Relaxed structures: MgZnS2

In MgZnS2, every Zn atom was replaced by Cu, Cd or Hg. Each began in the structure of MgZnS2, and the atoms and the lattice relaxed within its symmetry.

MgZnS2 (P3m1), relaxed in r2SCAN (GPAW):
{"group": "P3m1", "cell": {"a": 3.905, "c": 6.38}, "sites": [["Mg", "1b", "1/3", "2/3", 0.5012], ["S", "1a", 0, 0, 0.634], ["S", "1b", "1/3", "2/3", 0.1154], ["Zn", "1a", 0, 0, 0.9994]]}

MgZnS2 (P3m1), relaxed in SCAN+rVV10 (VASP):
{"group": "P3m1", "cell": {"a": 3.886, "c": 6.365}, "sites": [["Mg", "1b", "1/3", "2/3", 0.5011], ["S", "1a", 0, 0, 0.634], ["S", "1b", "1/3", "2/3", 0.1161], ["Zn", "1a", 0, 0, 0.9988]]}

MgZnS2 (P3m1), relaxed in HSEsol (VASP):
{"group": "P3m1", "cell": {"a": 3.888, "c": 6.344}, "sites": [["Mg", "1b", "1/3", "2/3", 0.5011], ["S", "1a", 0, 0, 0.6334], ["S", "1b", "1/3", "2/3", 0.1156], ["Zn", "1a", 0, 0, 0.9998]]}

MgCuS2 (P3m1), relaxed in SCAN+rVV10 (VASP):
{"group": "P3m1", "cell": {"a": 3.795, "c": 6.318}, "sites": [["Cu", "1a", 0, 0, 0.0043], ["Mg", "1b", "1/3", "2/3", 0.4973], ["S", "1a", 0, 0, 0.6411], ["S", "1b", "1/3", "2/3", 0.1073]]}

MgCuS2 (P3m1), relaxed in LDA (SIESTA):
{"group": "P3m1", "cell": {"a": 3.775, "c": 6.29}, "sites": [["Cu", "1a", 0, 0, 0.0047], ["Mg", "1b", "1/3", "2/3", 0.4946], ["S", "1a", 0, 0, 0.6459], ["S", "1b", "1/3", "2/3", 0.1049]]}

MgCdS2 (P3m1), relaxed in SCAN+rVV10 (VASP):
{"group": "P3m1", "cell": {"a": 4.071, "c": 6.6}, "sites": [["Cd", "1a", 0, 0, 0.9972], ["Mg", "1b", "1/3", "2/3", 0.5045], ["S", "1a", 0, 0, 0.6133], ["S", "1b", "1/3", "2/3", 0.135]]}

MgCdS2 (P3m1), relaxed in HSEsol (VASP):
{"group": "P3m1", "cell": {"a": 4.065, "c": 6.563}, "sites": [["Cd", "1a", 0, 0, 0.9985], ["Mg", "1b", "1/3", "2/3", 0.5046], ["S", "1a", 0, 0, 0.614], ["S", "1b", "1/3", "2/3", 0.1329]]}

MgHgS2 (P3m1), relaxed in PBEsol+D3(BJ) (GPAW):
{"group": "P3m1", "cell": {"a": 4.062, "c": 6.542}, "sites": [["Hg", "1a", 0, 0, 0.996], ["Mg", "1b", "1/3", "2/3", 0.5077], ["S", "1a", 0, 0, 0.6103], ["S", "1b", "1/3", "2/3", 0.1359]]}

MgHgS2 (P3m1), relaxed in SCAN+rVV10 (VASP):
{"group": "P3m1", "cell": {"a": 4.082, "c": 6.616}, "sites": [["Hg", "1a", 0, 0, 0.995], ["Mg", "1b", "1/3", "2/3", 0.5067], ["S", "1a", 0, 0, 0.611], ["S", "1b", "1/3", "2/3", 0.1373]]}

MgHgS2 (P3m1), relaxed in HSEsol (VASP):
{"group": "P3m1", "cell": {"a": 4.079, "c": 6.582}, "sites": [["Hg", "1a", 0, 0, 0.9967], ["Mg", "1b", "1/3", "2/3", 0.5064], ["S", "1a", 0, 0, 0.6121], ["S", "1b", "1/3", "2/3", 0.1348]]}

MgCdS2 (P3m1), held on the lattice of MgZnS2, relaxed in PBEsol (VASP):
{"group": "P3m1", "cell": {"a": 3.893, "c": 6.364}, "sites": [["Cd", "1a", 0, 0, 0.9944], ["Mg", "1b", "1/3", "2/3", 0.5057], ["S", "1a", 0, 0, 0.6129], ["S", "1b", "1/3", "2/3", 0.1371]]}

MgCdS2 (P3m1), held on the lattice of MgZnS2, relaxed in SCAN+rVV10 (VASP):
{"group": "P3m1", "cell": {"a": 3.887, "c": 6.366}, "sites": [["Cd", "1a", 0, 0, 0.9936], ["Mg", "1b", "1/3", "2/3", 0.5056], ["S", "1a", 0, 0, 0.6117], ["S", "1b", "1/3", "2/3", 0.1391]]}

MgCdS2 (P3m1), held on the lattice of MgZnS2, relaxed in HSEsol (VASP):
{"group": "P3m1", "cell": {"a": 3.887, "c": 6.346}, "sites": [["Cd", "1a", 0, 0, 0.9948], ["Mg", "1b", "1/3", "2/3", 0.5056], ["S", "1a", 0, 0, 0.6124], ["S", "1b", "1/3", "2/3", 0.1372]]}
